Relaxed structures: GaSb

In GaSb, one Sb atom in 16 was replaced by Sn or Te. All runs used one cell of 32 atoms, in which the atoms and the lattice relaxed.

Te substituting for Sb in GaSb (F-43m), 1 in 16, relaxed in PBEsol (VASP):
{"group": "I-43m", "cell": {"a": 12.279}, "sites": [["Ga", "8c", 0.1293, 0.1293, 0.8707], ["Ga", "24g", 0.1243, 0.3751, 0.6249], ["Sb", "6b", 0, 0, 0.5], ["Sb", "24g", 0.0015, 0.2506, 0.2506], ["Te", "2a", 0, 0, 0]]}
